V2PtS2Se4 (P3m1)

V2PtS2Se4 was built from Sn2PtS2Se4 (P3m1; itself made from SnSe2 by substitution) by replacing Sn by V.

Structure relaxed by rVV10 in a DFT program. Also run on that structure: the hybrid HSE06. Relaxed separately: r2SCAN+rVV10.

Computing times, on virtual CPUs of a shared AMD EPYC server
Method | k-points | One run
rVV10 | 10×10×2 | 2.1 min on 1 CPU
r2SCAN+rVV10 | 10×10×2 | 65 s on 2 CPUs
HISS | 6×6×1 | 2.2 min on 2 CPUs
HSE06 | 10×10×2 | 2.9 min on 12 CPUs
PBEsol+DMFT (w2dynamics) | 12×12×2 | not given
One run is the wall time to compute the 9-atom cell from scratch, at fixed geometry with those k-points, plus any analysis of its bands, orbitals and charges, which differs between methods. DMFT's k-points and times are for primitive cells, which can have fewer atoms, and one run covers its bands and all the iterations of its loop.

The formation energy's elemental references include the S8 molecule. HSE06 tends to make a metal's bands too wide and its moments too large, so a GGA is often nearer to measurement. The density of states is a broadened average over interpolated bands, and can be 20% or more from the value at the Fermi level itself. Bulk V2PtS2Se4 was computed with parallel spins. At its relaxed geometry under rVV10, the lower of two antiparallel starts ends within 15 meV per magnetic atom, so the true order is left open. The geometry comes from the rVV10 functional, which tends to make lattice constants too large, by up to about 3%.

The crystal is trigonal (P3m1). Its primitive cell in POSCAR format:
V2PtS2Se4
1.0
3.5465 0 0
-1.7733 3.0714 0
0 0 17.0494
S Se V Pt
2 4 2 1
Direct
0.3333 0.6667 0.4192
0.3333 0.6667 0.7459
0.6667 0.3333 0.2528
0.3333 0.6667 0.0831
0.6667 0.3333 0.5842
0.6667 0.3333 0.906
0 0 0.9946
0 0 0.3445
0 0 0.6697

Formation energy (eV/atom): rVV10 gives −0.583, r2SCAN+rVV10 gives −0.741
Spin moment per atom (μB): rVV10 gives 0.24, HSE06 gives 0.24, r2SCAN+rVV10 gives 0.24
Volume per atom (Å³): rVV10 gives 20.63, r2SCAN+rVV10 gives 20.04
Bulk modulus (GPa): rVV10 gives 45
Density of states at E_F (states/eV per atom): rVV10 gives 0.49, HSE06 gives 0.23, r2SCAN+rVV10 gives 0.43

It has no band gap in rVV10, and the states at the Fermi level are mainly V d. It has none in HSE06 either. Dynamical mean-field theory (PBEsol+DMFT in w2dynamics; U = 4.9 eV and J = 0.64 eV on V d; a static U of 3 eV on S p and 3 eV on Se p) describes the paramagnet at 600 K. Such results depend on U and J, and some true Mott insulators stay metals. The paramagnet is a metal whose quasiparticles are damped, so its mass enhancement is rough. It has a mass enhancement of 1.9 and unscreened d moments of up to 1.1 μB.

At 0 K, rVV10 finds no imaginary vibration at the zone centre, though r2SCAN+rVV10 finds it unstable, with imaginary vibration at the zone centre (down to 79i cm⁻¹).